Relaxed structures: TiV2CrN4

The V and Cr atoms of TiV2CrN4 were arranged in different patterns on the sites that they share. All patterns used one cell of 16 atoms with 6 of these sites, and the atoms and the lattice relaxed.

TiV2CrN4 (P2/m), spin-polarized, relaxed in PBEsol (VASP):
{"group": "P2/m", "cell": {"a": 5.006, "b": 2.916, "c": 5.048, "beta": 109.73}, "sites": [["Cr", "1g", 0.5, 0, 0.5], ["N", "2m", 0.2541, 0, 0.7518], ["N", "2n", 0.2541, 0.5, 0.2506], ["Ti", "1f", 0, 0.5, 0.5], ["V", "1a", 0, 0, 0], ["V", "1e", 0.5, 0.5, 0]]}

TiV2CrN4 (Imma), Imma order with 46% unlike pairs, spin-polarized, unstable to distortion according to a learned potential, relaxed in PBEsol (VASP):
{"group": "Imma", "cell": {"a": 5.795, "b": 5.823, "c": 8.225}, "sites": [["Cr", "4b", 0, 0, 0.5], ["N", "8h", 0, 0.0029, 0.7488], ["N", "8i", 0.2476, 0.25, 0.5016], ["Ti", "4c", 0.25, 0.25, 0.25], ["V", "4a", 0, 0, 0], ["V", "4d", 0.25, 0.25, 0.75]]}
